Crystal record: InGaAsP3 (P3m1)

This crystal was modelled from InGaAlP3 (P3m1; itself made from AlP by substitution) by replacing Al by As.

How was it computed?
r2SCAN: meta-GGA DFT (VASP), gave the structure
PBEsol: plane-wave DFT (VASP), relaxed for itself
PET-OMAD-S: machine-learned potential, relaxed for itself

Computing times, on virtual CPUs of a shared Intel Xeon server
Method | k-points | One run
r2SCAN (VASP) | 11×11×4 | 3 min on 1 CPU
PBEsol (VASP) | 11×11×4 | 69 s on 1 CPU
LAK (VASP) | 11×11×4 | 6.9 min on 1 CPU
HSE03 (VASP) | 6×6×2 | 3.2 min on 8 CPUs
PET-OMAD-S | n/a | under 1 s on 1 CPU
One run is the wall time to compute the 6-atom cell from scratch, at fixed geometry with those k-points, plus any analysis of its bands, orbitals and charges, which differs between methods.

The formation energy's elemental references include orthorhombic P. The density of states is a broadened average over interpolated bands, and can be 20% or more from the value at the Fermi level itself.

Where are the atoms?
The crystal is trigonal (P3m1). Its primitive cell in JSON:
{"lattice_angstrom": [[4.2117, 0.0, 0.0], [-2.1059, 3.6474, 0.0], [0.0, 0.0, 8.8856]], "species": ["As", "P", "P", "P", "Ga", "In"], "fractional": [[0.3333, 0.6667, 0.6982], [0.6667, 0.3333, 0.0593], [0.3333, 0.6667, 0.4368], [0.0, 0.0, 0.7208], [0.0, 0.0, 0.9891], [0.6667, 0.3333, 0.3459]]}

What is known of its stability?
At 0 K, PET-OMAD-S finds no imaginary vibration in a supercell of 24 atoms.

What does the calculation predict?
Formation energy (eV/atom): r2SCAN gives −0.099, PBEsol gives −0.032, PET-OMAD-S gives −0.035
Volume per atom (Å³): r2SCAN gives 22.75, PBEsol gives 22.39, PET-OMAD-S gives 22.44
Bulk modulus (GPa): PET-OMAD-S gives 62
Density of states at E_F (states/eV per atom): r2SCAN gives 0.12, PBEsol gives 0.14

It has no band gap in r2SCAN. Local-orbital rev-vdW-DF2 in the program CP2K has no result, as it failed a test of convergence.